Crystal record: Nb6Fe8Ni8Si7 (Fm-3m)

The starting structure is that of Ta6Fe16Si7 (Fm-3m), with the Fe on one of its sites replaced by Ni, and Ta replaced by Nb.

VASP relaxed the atoms and the lattice in PBE, with PBE PAW potentials (Si, Fe_pv, Ni_pv, Nb_pv), a 520 eV cutoff, Gaussian smearing of 0.1 eV and 4×4×4 k-points along the computed cell's own vectors. The spins are collinear and spin–orbit coupling is left out, so no moment has an orbital part. An atom's moment is the part within a sphere round it, so the atoms' moments needn't add up to the cell's.

Computing times, on virtual CPUs of a shared server
Method | k-points | Work | Runs | Total CPU time
PBE (VASP) | 4×4×4 | 1 cell of 29 atoms, relaxed | 2 | 4 h
A total includes any relaxation, mostly from another method's geometry, and further runs for band edges, spin states, other properties or references, whose cells and meshes can differ.

The PBE formation energy is against the pure elements, each relaxed by the same method, and has no fitted corrections. In a test on known compounds, such values lay typically 0.05 eV per atom from measured enthalpies, and over 0.18 in one case of ten. It doesn't show whether the crystal is stable against other compounds.

Net spin moment of the 29-atom cell: PBE gives 1.94 μB
Formation energy: PBE gives −0.500 eV/atom
Volume: PBE gives 12.29 Å³ per atom

In PBE the state given has parallel spins, and no gap or one of under 0.1 eV. Its spins started with sizes of 3 μB on Fe and 1.5 μB on Ni. The crystal was relaxed from a start with parallel spins. No other order was tried, so the true one is left open. The relaxation kept the symmetry of the atoms and their starting spins. Any distortions of under 0.02 Å were then averaged out.

The crystal is cubic, Fm-3m (No. 225), with a = 11.255 Å. These and the sites are of the conventional cell, and the computed one has 29 atoms.

Element | Site | Position | Spin moment in PBE (μB)
Si | 4b | 0, 0, 1/2 | −0.01
Si | 24d | 0, 1/4, 1/4 | −0.01
Fe | 32f | 0.1192, 0.1192, 0.3808 | 0.32
Ni | 32f | 0.1670, 0.1670, 0.1670 | 0.00
Nb | 24e | 0, 0, 0.2125 | −0.08